Crystal record: Sn3Si3C4Ge2 (Cm)

The starting structure is that of SiC (P6_3mc), with 1/2 of the Si replaced by Sn and 1/3 of the C replaced by Ge in one ordered arrangement.

We optimised the atoms and lattice with plane-wave PBEsol in VASP, keeping the symmetry. For comparison we relaxed it with the machine-learned potential PET-OMAD-S.

Computing times, on virtual CPUs of a shared server
Method | k-points | One run
PBEsol (VASP) | 9×9×4 | 2.5 min on 6 CPUs
PET-OMAD-S | n/a | under 1 s on 1 CPU
One run is the wall time to compute the 12-atom cell from scratch, at fixed geometry with those k-points, plus any analysis of its bands, orbitals and charges, which differs between methods.

The density of states is a broadened average over interpolated bands, and can be 20% or more from the value at the Fermi level itself. The formation energy's elemental references include diamond-cubic C.

The crystal is monoclinic, Cm (No. 8), with a = 13.547 Å, b = 3.479 Å, c = 8.542 Å, β = 106.7°. Its sites are C 2a (0.6986, 0, 0.016), 2a (0.0863, 0, 0.284), 2a (0.3236, 0, 0.309), 2a (0.7437, 0, 0.565); Si 2a (0.2649, 0, 0.082), 2a (0.8646, 0, 0.745), 2a (0.2228, 0, 0.436); Ge 2a (0.3845, 0, 0.930), 2a (0.0093, 0, 0.659); Sn 2a (0.9328, 0, 0.354), 2a (0.5709, 0, 0.125), 2a (0.6479, 0, 0.744).

Property | PBEsol | PET-OMAD-S
Formation energy (eV/atom) | 0.454 | 0.432
Volume per atom (Å³) | 16.07 | 16.05
Bulk modulus (GPa) | n/a | 117
Density of states within 0.4 eV of E_F (states/eV per atom) | 0.13 | n/a

It has no band gap in PBEsol.

At 0 K, PET-OMAD-S finds no imaginary vibration in a supercell of 48 atoms. In PBEsol it is unstable against its elements.